Computed properties of NbAu2Ag (R3m)

The starting structure is a calculated one from the Alexandria database (agm005115975).

The geometry is from r2SCAN (our DFT code, 500 eV cutoff) under symmetry constraints. Single-point runs followed with the hybrid HSE06 (our DFT code). Values from PBEsol (our DFT code) and the machine-learned potential MACE-MPA-0 follow a separate relaxation.

Computing times, on virtual CPUs of a shared AMD EPYC server
Method | k-points | One run
r2SCAN (our DFT code) | 16×16×16 | 1.8 min on 2 CPUs
r2SCAN (VASP) | 16×16×16 | not given
PBEsol (our DFT code) | 16×16×16 | 2.7 min on 1 CPU
HSE06 (our DFT code) | 15×15×15 | 78 s on 16 CPUs
MACE-MPA-0 | n/a | under 1 s on 1 CPU
One run is the wall time to compute the 4-atom cell from scratch, at fixed geometry with those k-points, plus any analysis of its bands, orbitals and charges, which differs between methods.

The Fermi velocity is from interpolated bands, which at times puts it 10 to 20% too low. HSE06 tends to make a metal's bands too wide and its moments too large, so a GGA is often nearer to measurement. The density of states is a broadened average over interpolated bands, and can be 20% or more from the value at the Fermi level itself.

Property | r2SCAN | HSE06 | PBEsol | MACE-MPA-0
Formation energy (eV/atom) | −0.027 | n/a | −0.038 | −0.021
Volume per atom (Å³) | 17.57 | n/a | 17.04 | 18.00
Bulk modulus (GPa) | n/a | n/a | 159 | 125
Density of states at E_F (states/eV per atom) | 0.56 | 0.42 | 0.63 | n/a
Shear modulus (GPa) | n/a | n/a | 19 | 23
Highest phonon at Γ (cm⁻¹) | n/a | n/a | 205 | 178
Mean Fermi velocity (10⁵ m/s) | 5.7 | 7.1 | 5.2 | n/a

It has no band gap in r2SCAN. It has none in HSE06 either.

At 0 K, PBEsol finds no imaginary vibration at the zone centre.

The crystal is trigonal (R3m). Its primitive cell in POSCAR format:
NbAu2Ag
1.0
-2.931 0 0
1.4655 -2.5383 0
1.4655 0.8461 9.4451
Nb Ag Au
1 1 2
Direct
0 0 0.0001
0.6662 0.8331 0.4993
0.8306 0.4153 0.2458
0.5026 0.2513 0.754